Relaxed structures: Sr2NH

A uniaxial stress strained Sr2NH along [11-20]. Positive strain is tensile. Indices refer to the conventional cell of the ordered crystal (R-3m). On the cubic axes of the simpler crystal in which H and N aren't told apart, [11-20] is of the type <110>. The atoms and the rest of the lattice relaxed, so that the only stress is the imposed one.

Sr2NH (R-3m), relaxed in PBEsol (Quantum ESPRESSO):
{"group": "R-3m", "cell": {"a": 3.766, "c": 18.725}, "sites": [["H", "3a", 0, 0, 0], ["N", "3b", 0, 0, 0.5], ["Sr", "6c", 0, 0, 0.2391]]}

Sr2NH (R-3m), relaxed in PBE+D4 (VASP):
{"group": "R-3m", "cell": {"a": 3.788, "c": 18.815}, "sites": [["H", "3a", 0, 0, 0], ["N", "3b", 0, 0, 0.5], ["Sr", "6c", 0, 0, 0.2394]]}

Sr2NH (R-3m), relaxed in vdW-DF-cx (SIESTA):
{"group": "R-3m", "cell": {"a": 3.779, "c": 18.85}, "sites": [["H", "3a", 0, 0, 0], ["N", "3b", 0, 0, 0.5], ["Sr", "6c", 0, 0, 0.2391]]}

Sr2NH (R-3m), -1.2% uniaxial strain along [11-20], relaxed in PBEsol (Quantum ESPRESSO):
{"group": "C2/m", "cell": {"a": 6.539, "b": 3.721, "c": 6.628, "beta": 109.16}, "sites": [["H", "2a", 0, 0, 0], ["N", "2d", 0, 0.5, 0.5], ["Sr", "4i", 0.2392, 0, 0.7172]]}

Sr2NH (R-3m), -1.2% uniaxial strain along [11-20], relaxed in PBE+D4 (VASP):
{"group": "C2/m", "cell": {"a": 6.576, "b": 3.743, "c": 6.66, "beta": 109.18}, "sites": [["H", "2a", 0, 0, 0], ["N", "2d", 0, 0.5, 0.5], ["Sr", "4i", 0.2395, 0, 0.7183]]}

Sr2NH (R-3m), -1.2% uniaxial strain along [11-20], relaxed in vdW-DF-cx (SIESTA):
{"group": "C2/m", "cell": {"a": 6.56, "b": 3.734, "c": 6.668, "beta": 109.07}, "sites": [["H", "2a", 0, 0, 0], ["N", "2d", 0, 0.5, 0.5], ["Sr", "4i", 0.2392, 0, 0.7174]]}

Sr2NH (R-3m), +1.2% uniaxial strain along [11-20], relaxed in PBEsol (Quantum ESPRESSO):
{"group": "C2/m", "cell": {"a": 6.507, "b": 3.811, "c": 6.591, "beta": 109.22}, "sites": [["H", "2a", 0, 0, 0], ["N", "2d", 0, 0.5, 0.5], ["Sr", "4i", 0.2388, 0, 0.7171]]}

Sr2NH (R-3m), +1.2% uniaxial strain along [11-20], relaxed in PBE+D4 (VASP):
{"group": "C2/m", "cell": {"a": 6.546, "b": 3.834, "c": 6.624, "beta": 109.24}, "sites": [["H", "2a", 0, 0, 0], ["N", "2d", 0, 0.5, 0.5], ["Sr", "4i", 0.2393, 0, 0.7182]]}

Sr2NH (R-3m), +1.2% uniaxial strain along [11-20], relaxed in vdW-DF-cx (SIESTA):
{"group": "C2/m", "cell": {"a": 6.531, "b": 3.825, "c": 6.634, "beta": 109.2}, "sites": [["H", "2a", 0, 0, 0], ["N", "2d", 0, 0.5, 0.5], ["Sr", "4i", 0.239, 0, 0.7173]]}

Sr2NH (R-3m), +2.4% uniaxial strain along [11-20], relaxed in PBEsol (Quantum ESPRESSO):
{"group": "C2/m", "cell": {"a": 6.491, "b": 3.856, "c": 6.572, "beta": 109.21}, "sites": [["H", "2a", 0, 0, 0], ["N", "2d", 0, 0.5, 0.5], ["Sr", "4i", 0.2386, 0, 0.7171]]}

Sr2NH (R-3m), +2.4% uniaxial strain along [11-20], relaxed in PBE+D4 (VASP):
{"group": "C2/m", "cell": {"a": 6.531, "b": 3.879, "c": 6.606, "beta": 109.23}, "sites": [["H", "2a", 0, 0, 0], ["N", "2d", 0, 0.5, 0.5], ["Sr", "4i", 0.2391, 0, 0.7181]]}

Sr2NH (R-3m), +2.4% uniaxial strain along [11-20], relaxed in vdW-DF-cx (SIESTA):
{"group": "C2/m", "cell": {"a": 6.516, "b": 3.87, "c": 6.616, "beta": 109.22}, "sites": [["H", "2a", 0, 0, 0], ["N", "2d", 0, 0.5, 0.5], ["Sr", "4i", 0.2388, 0, 0.7173]]}

Sr2NH (R-3m), +2.4% uniaxial strain along [11-20], other dimensions held, relaxed in PBEsol (Quantum ESPRESSO):
{"group": "C2/m", "cell": {"a": 6.523, "b": 3.856, "c": 6.61, "beta": 109.21}, "sites": [["H", "2a", 0, 0, 0], ["N", "2d", 0, 0.5, 0.5], ["Sr", "4i", 0.2384, 0, 0.716]]}

Sr2NH (R-3m), +2.4% uniaxial strain along [11-20], other dimensions held, relaxed in PBE+D4 (VASP):
{"group": "C2/m", "cell": {"a": 6.562, "b": 3.879, "c": 6.642, "beta": 109.23}, "sites": [["H", "2a", 0, 0, 0], ["N", "2d", 0, 0.5, 0.5], ["Sr", "4i", 0.2389, 0, 0.7171]]}

Sr2NH (R-3m), +2.4% uniaxial strain along [11-20], other dimensions held, relaxed in vdW-DF-cx (SIESTA):
{"group": "C2/m", "cell": {"a": 6.546, "b": 3.87, "c": 6.652, "beta": 109.15}, "sites": [["H", "2a", 0, 0, 0], ["N", "2d", 0, 0.5, 0.5], ["Sr", "4i", 0.2384, 0, 0.7162]]}
